Relaxed structures: SiGeC14

Biaxial strain was applied to SiGeC14 in the (001) plane. Positive strain is tensile. Indices refer to the conventional cell of the ordered crystal (Imm2). The atoms and the rest of the lattice relaxed, so that the only stress is the imposed one.

SiGeC14 (Imm2), -1.5% biaxial strain in the (001) plane, relaxed in PBE (Quantum ESPRESSO):
{"group": "Imm2", "cell": {"a": 5.293, "b": 5.373, "c": 7.805}, "sites": [["C", "2a", 0, 0, 0.1309], ["C", "2b", 0, 0.5, 0.629], ["C", "4c", 0.2454, 0, 0.4742], ["C", "4c", 0.2495, 0.5, 0.5037], ["C", "4d", 0, 0.2258, 0.2616], ["C", "4d", 0, 0.2683, 0.7582], ["C", "8e", 0.2493, 0.2399, 0.3737], ["Ge", "2b", 0, 0.5, 0.1267], ["Si", "2a", 0, 0, 0.6234]]}

SiGeC14 (Imm2), +1.5% biaxial strain in the (001) plane, relaxed in PBE (Quantum ESPRESSO):
{"group": "Imm2", "cell": {"a": 5.454, "b": 5.536, "c": 7.723}, "sites": [["C", "2a", 0, 0, 0.3707], ["C", "2b", 0, 0.5, 0.8691], ["C", "4c", 0.2451, 0.5, 0.5243], ["C", "4c", 0.2492, 0, 0.4959], ["C", "4d", 0, 0.23, 0.2429], ["C", "4d", 0, 0.2753, 0.7397], ["C", "8e", 0.2489, 0.2627, 0.6266], ["Ge", "2a", 0, 0, 0.8728], ["Si", "2b", 0, 0.5, 0.3755]]}

SiGeC14 (Imm2), +3% biaxial strain in the (001) plane, relaxed in PBE (Quantum ESPRESSO):
{"group": "Imm2", "cell": {"a": 5.535, "b": 5.618, "c": 7.682}, "sites": [["C", "2a", 0, 0, 0.6294], ["C", "2b", 0, 0.5, 0.1309], ["C", "4c", 0.245, 0.5, 0.4766], ["C", "4c", 0.249, 0, 0.5043], ["C", "4d", 0, 0.2292, 0.7566], ["C", "4d", 0, 0.276, 0.2596], ["C", "8e", 0.2486, 0.2641, 0.3733], ["Ge", "2a", 0, 0, 0.1275], ["Si", "2b", 0, 0.5, 0.6251]]}

SiGeC14 (Imm2), +3% biaxial strain in the (001) plane, other dimensions held, relaxed in PBE (Quantum ESPRESSO):
{"group": "Imm2", "cell": {"a": 5.535, "b": 5.618, "c": 7.763}, "sites": [["C", "2a", 0, 0, 0.1312], ["C", "2b", 0, 0.5, 0.6296], ["C", "4c", 0.245, 0, 0.4763], ["C", "4c", 0.249, 0.5, 0.5046], ["C", "4d", 0, 0.2243, 0.2598], ["C", "4d", 0, 0.2704, 0.7567], ["C", "8e", 0.2487, 0.2357, 0.3732], ["Ge", "2b", 0, 0.5, 0.1271], ["Si", "2a", 0, 0, 0.6246]]}
